Relaxed structures: Ta2S

Superlattices of Ta2S and Nb2S were built with (100) interfaces. Each has n planes of Ta and then n of Nb, and n was varied. Each stands free: its atoms and lattice relaxed, so the two kinds of layer share one in-plane lattice. The two pure crystals are given unstrained, in the same structure.

Ta2S (P4/nmm), relaxed in rVV10:
{"group": "P4/nmm", "origin": 2, "cell": {"a": 3.35, "c": 9.525}, "sites": [["S", "2c", 0.25, 0.25, 0.6307], ["Ta", "2c", 0.25, 0.25, 0.2619], ["Ta", "2c", 0.25, 0.25, 0.9182]]}

Ta2S (P4/nmm), relaxed in HSE06+D3(BJ):
{"group": "P4/nmm", "origin": 2, "cell": {"a": 3.265, "c": 8.851}, "sites": [["S", "2c", 0.25, 0.25, 0.6093], ["Ta", "2c", 0.25, 0.25, 0.2846], ["Ta", "2c", 0.25, 0.25, 0.9108]]}

TaNbS (P4mm), 1 + 1 superlattice, relaxed in rVV10:
{"group": "P4mm", "cell": {"a": 3.361, "c": 9.508}, "sites": [["Nb", "1a", 0, 0, 0.0825], ["Nb", "1a", 0, 0, 0.735], ["S", "1a", 0, 0, 0.3687], ["S", "1b", 0.5, 0.5, 0.6334], ["Ta", "1b", 0.5, 0.5, 0.2609], ["Ta", "1b", 0.5, 0.5, 0.9196]]}

TaNbS (P4mm), 1 + 1 superlattice, relaxed in HSE06+D3(BJ):
{"group": "P4mm", "cell": {"a": 3.274, "c": 8.831}, "sites": [["Nb", "1a", 0, 0, 0.0897], ["Nb", "1a", 0, 0, 0.7136], ["S", "1a", 0, 0, 0.3879], ["S", "1b", 0.5, 0.5, 0.6133], ["Ta", "1b", 0.5, 0.5, 0.2829], ["Ta", "1b", 0.5, 0.5, 0.9125]]}

TaNbS (P21/m), 2 + 2 superlattice, relaxed in rVV10:
{"group": "P2_1/m", "cell": {"a": 6.722, "b": 3.36, "c": 9.519, "beta": 90.02}, "sites": [["Nb", "2e", 0.3749, 0.25, 0.7356], ["Nb", "2e", 0.3765, 0.25, 0.0822], ["S", "2e", 0.1216, 0.75, 0.6331], ["S", "2e", 0.3714, 0.25, 0.3681], ["Ta", "2e", 0.125, 0.75, 0.2605], ["Ta", "2e", 0.1265, 0.75, 0.9195]]}

TaNbS (P21/m), 2 + 2 superlattice, relaxed in HSE06+D3(BJ):
{"group": "P2_1/m", "cell": {"a": 6.554, "b": 3.275, "c": 8.824, "beta": 90.01}, "sites": [["Nb", "2e", 0.3749, 0.25, 0.2863], ["Nb", "2e", 0.3772, 0.25, 0.9108], ["S", "2e", 0.1228, 0.75, 0.3862], ["S", "2e", 0.3726, 0.25, 0.6131], ["Ta", "2e", 0.1251, 0.75, 0.7179], ["Ta", "2e", 0.1273, 0.75, 0.0873]]}

Nb2S (P4/nmm), relaxed in r2SCAN+D3(BJ):
{"group": "P4/nmm", "origin": 2, "cell": {"a": 3.33, "c": 9.139}, "sites": [["Nb", "2c", 0.25, 0.25, 0.2745], ["Nb", "2c", 0.25, 0.25, 0.9159], ["S", "2c", 0.25, 0.25, 0.6263]]}

Nb2S (P4/nmm), relaxed in rVV10:
{"group": "P4/nmm", "origin": 2, "cell": {"a": 3.37, "c": 9.491}, "sites": [["Nb", "2c", 0.25, 0.25, 0.2648], ["Nb", "2c", 0.25, 0.25, 0.9187], ["S", "2c", 0.25, 0.25, 0.6332]]}

Nb2S (P4/nmm), relaxed in HSE06+D3(BJ):
{"group": "P4/nmm", "origin": 2, "cell": {"a": 3.282, "c": 8.803}, "sites": [["Nb", "2c", 0.25, 0.25, 0.2853], ["Nb", "2c", 0.25, 0.25, 0.9119], ["S", "2c", 0.25, 0.25, 0.6147]]}
